Orthorhombic Ge2Sc3SbSe4Te4 from first principles

Ge2Sc3SbSe4Te4 was derived from GeBi2Se2Te2 (I-4m2; itself made from GeSb2Te4 by substitution) by replacing Bi by Sc, then replacing 25% of the Sc by Sb in an ordered pattern.

Method
We optimised the atoms and lattice with plane-wave PBE in VASP, keeping the symmetry. For comparison we relaxed it with the machine-learned potential PET-OMat-S.

Computing times, on virtual CPUs of a shared server
Method | k-points | One run
PBE (VASP) | 5×5×4 | 3.2 min on 4 CPUs
PET-OMat-S | n/a | under 1 s on 1 CPU
One run is the wall time to compute the 14-atom cell from scratch, at fixed geometry with those k-points, plus any analysis of its bands, orbitals and charges, which differs between methods.

A machine-learned potential finds that this structure, once disturbed, distorts and gains at least 13 meV per atom. Spin-orbit coupling is left out of the properties listed below, though the crystal holds Te.

Structure
data_Ge2Sc3SbSe4Te4
_symmetry_space_group_name_H-M 'C222'
_symmetry_Int_Tables_number 21
_cell_length_a 8.123
_cell_length_b 11.77
_cell_length_c 8.127
_cell_angle_alpha 90
_cell_angle_beta 90
_cell_angle_gamma 90
loop_
_atom_site_label
_atom_site_fract_x
_atom_site_fract_y
_atom_site_fract_z
Ge1 0 0 0
Ge2 0 0.5 0.5
Se1 0.2438 0.0171 0.7426
Te1 0 0.2467 0
Te2 0 0.2465 0.5
Sb1 0 0.5 0
Sc1 0 0 0.5
Sc2 0.25 0.25 0.7458

Ge has 4 Se at 2.87 to 2.89 and 2 Te at 2.90 to 2.98 Å; Sb has 4 Se at 2.96 and 2 Te at 2.98 Å.

Stability
At 0 K, PET-OMat-S finds it unstable, with imaginary vibration at the zone centre (down to 91i cm⁻¹).

Properties
Band gap (eV): PBE gives 0.29
Formation energy (eV/atom): PBE gives −0.734, PET-OMat-S gives −0.737
Volume per atom (Å³): PBE gives 27.75, PET-OMat-S gives 27.74

The PBE gap is so narrow that the bands may be crossed or inverted.